Relaxed structures: Sr2Fe2O5

In Sr2Fe2O5, the spins of the Fe atoms were started parallel, alternating in sign from one plane of Fe to the next, or absent. The atoms, the lattice and the sizes of the moments relaxed in each state.

Sr2Fe2O5 (Ima2), spins ferromagnetic, relaxed in PBEsol (VASP):
{"group": "Ima2", "cell": {"a": 16.117, "b": 5.396, "c": 5.353}, "sites": [["Fe", "4a", 0, 0, 0.0108], ["Fe", "4b", 0.25, 0.0651, 0.9724], ["O", "4b", 0.25, 0.1123, 0.6162], ["O", "8c", 0.0028, 0.2488, 0.7592], ["O", "8c", 0.1392, 0.5188, 0.5145], ["Sr", "8c", 0.1098, 0.5076, 0.0086]]}

Sr2Fe2O5 (Ima2), spins ferromagnetic, relaxed in PBE (SIESTA):
{"group": "Ima2", "cell": {"a": 16.379, "b": 5.525, "c": 5.407}, "sites": [["Fe", "4a", 0, 0, 0.9891], ["Fe", "4b", 0.25, 0.5659, 0.5312], ["O", "4b", 0.25, 0.6107, 0.8915], ["O", "8c", 0.0043, 0.7485, 0.7405], ["O", "8c", 0.1407, 0.032, 0.9796], ["Sr", "8c", 0.1103, 0.0116, 0.492]]}

Sr2Fe2O5 (Ima2), spins alternating (100) planes, relaxed in PBEsol (VASP):
{"group": "Ima2", "cell": {"a": 15.863, "b": 5.492, "c": 5.372}, "sites": [["Fe", "4a", 0, 0, 0.0083], ["Fe", "4b", 0.25, 0.0675, 0.969], ["O", "4b", 0.25, 0.1165, 0.6156], ["O", "8c", 0.0052, 0.248, 0.7575], ["O", "8c", 0.1405, 0.5369, 0.5225], ["Sr", "8c", 0.1096, 0.5128, 0.0055]]}

Sr2Fe2O5 (Ima2), spins alternating (100) planes, relaxed in PBE (SIESTA) (doubtful):
{"group": "Ima2", "cell": {"a": 15.858, "b": 5.655, "c": 5.503}, "sites": [["Fe", "4a", 0, 0, 0.9926], ["Fe", "4b", 0.25, 0.5682, 0.5309], ["O", "4b", 0.25, 0.623, 0.8801], ["O", "8c", 0.0066, 0.7476, 0.7433], ["O", "8c", 0.1405, 0.0429, 0.9767], ["Sr", "8c", 0.1094, 0.0155, 0.4962]]}

Sr2Fe2O5 (Ima2), no spin, relaxed in PBEsol (VASP):
{"group": "Ima2", "cell": {"a": 14.768, "b": 5.519, "c": 5.403}, "sites": [["Fe", "4a", 0, 0, 0.9984], ["Fe", "4b", 0.25, 0.5632, 0.5209], ["O", "4b", 0.25, 0.6747, 0.8291], ["O", "8c", 0.0103, 0.7481, 0.7501], ["O", "8c", 0.1342, 0.0438, 0.992], ["Sr", "8c", 0.1108, 0.0106, 0.5016]]}

Sr2Fe2O5 (Ima2), no spin, relaxed in PBE (SIESTA):
{"group": "Ima2", "cell": {"a": 15.272, "b": 5.544, "c": 5.439}, "sites": [["Fe", "4a", 0, 0, 0.9971], ["Fe", "4b", 0.25, 0.5686, 0.5257], ["O", "4b", 0.25, 0.6613, 0.8417], ["O", "8c", 0.0078, 0.7481, 0.7484], ["O", "8c", 0.1371, 0.0387, 0.9876], ["Sr", "8c", 0.1098, 0.0107, 0.4998]]}
